Zr4Pt3NiGe4 (R3m)

This crystal was built from Ti4Pt3NiGe4 (R3m; itself made from TiPtGe by substitution) by replacing Ti by Zr.

Method
Structure relaxed by r2SCAN in the program VASP. Relaxed separately: PBEsol (Quantum ESPRESSO) and the machine-learned potential MACE-MPA-0.

Computing times, on virtual CPUs of a shared Intel Xeon server
Method | k-points | One run
r2SCAN (VASP) | 7×7×7 | not given
PBEsol (Quantum ESPRESSO) | 7×7×7 | 10 min on 8 CPUs
SCAN (VASP) | 7×7×7 | not given
MACE-MPA-0 | n/a | under 1 s on 1 CPU
One run is the wall time to compute the 12-atom cell from scratch, at fixed geometry with those k-points, plus any analysis of its bands, orbitals and charges, which differs between methods.

The properties listed below are for a state with no moment on Ni. Spin-orbit coupling is left out of the properties listed below, though the crystal holds Pt.

Properties
Property | Method and value
Band gap (eV) | r2SCAN gives 0.98, PBEsol gives 0.89
Formation energy (eV/atom) | r2SCAN gives −1.051, PBEsol gives −0.969, MACE-MPA-0 gives −0.924
Volume per atom (Å³) | r2SCAN gives 18.91, PBEsol gives 18.53, MACE-MPA-0 gives 19.19
Bulk modulus (GPa) | MACE-MPA-0 gives 164
Harmonic-mean electron mass (m_e) | r2SCAN gives 1.278, PBEsol gives 1.248
Harmonic-mean hole mass (m_e) | r2SCAN gives 0.46, PBEsol gives 0.51

In r2SCAN the gap is indirect; the valence edge is mainly Zr d and Pt p; the conduction edge is mainly Zr d, Pt d and Ni d.

Stability
At 0 K, MACE-MPA-0 finds no imaginary vibration in a supercell of 48 atoms.

Structure
data_Zr4Pt3NiGe4
_symmetry_space_group_name_H-M 'R3m'
_symmetry_Int_Tables_number 160
_cell_length_a 4.313
_cell_length_b 4.313
_cell_length_c 42.247
_cell_angle_alpha 90
_cell_angle_beta 90
_cell_angle_gamma 120
loop_
_atom_site_label
_atom_site_fract_x
_atom_site_fract_y
_atom_site_fract_z
Zr1 0 0 0.003
Zr2 0 0 0.7476
Zr3 0 0 0.499
Zr4 0 0 0.2508
Ni1 0 0 0.0628
Ge1 0 0 0.3772
Ge2 0 0 0.1219
Ge3 0 0 0.8743
Ge4 0 0 0.6261
Pt1 0 0 0.8108
Pt2 0 0 0.5624
Pt3 0 0 0.314